Relaxed structures: YScSi2O7

The Sc and Y atoms of YScSi2O7 were arranged in different patterns on the sites that they share. All patterns used one cell of 22 atoms with 4 of these sites, and the atoms and the lattice relaxed.

YScSi2O7 (C2), C2 order with 100% unlike pairs, relaxed in r2SCAN:
{"group": "C2", "cell": {"a": 6.716, "b": 8.678, "c": 4.684, "beta": 101.63}, "sites": [["O", "2b", 0, 0.9608, 0.5], ["O", "4c", 0.117, 0.5032, 0.2804], ["O", "4c", 0.2144, 0.1572, 0.2268], ["O", "4c", 0.2437, 0.3517, 0.787], ["Sc", "2a", 0, 0.3147, 0], ["Si", "4c", 0.2197, 0.9984, 0.4139], ["Y", "2a", 0, 0.7033, 0]]}

YScSi2O7 (C2/m), C2 order with 67% unlike pairs, relaxed in r2SCAN:
{"group": "C2/m", "cell": {"a": 10.374, "b": 8.662, "c": 6.724, "beta": 117.6}, "sites": [["O", "4i", 0.1396, 0, 0.5209], ["O", "4i", 0.1399, 0.5, 0.028], ["O", "4i", 0.2271, 0, 0.2249], ["O", "8j", 0.1109, 0.346, 0.3943], ["O", "8j", 0.1114, 0.1552, 0.8519], ["Sc", "4h", 0, 0.1889, 0.5], ["Si", "4i", 0.2039, 0, 0.9683], ["Si", "4i", 0.2104, 0.5, 0.5021], ["Y", "4g", 0, 0.299, 0]]}

YScSi2O7 (C2/c), C2 order with 33% unlike pairs, relaxed in r2SCAN:
{"group": "C2/c", "cell": {"a": 10.273, "b": 8.786, "c": 6.717, "beta": 116.86}, "sites": [["O", "4c", 0.25, 0.25, 0], ["O", "8f", 0.107, 0.3973, 0.6219], ["O", "8f", 0.1092, 0.0928, 0.6252], ["O", "8f", 0.1416, 0.2396, 0.2787], ["Sc", "4e", 0, 0.0592, 0.25], ["Si", "8f", 0.2046, 0.2477, 0.735], ["Y", "4e", 0, 0.4411, 0.25]]}
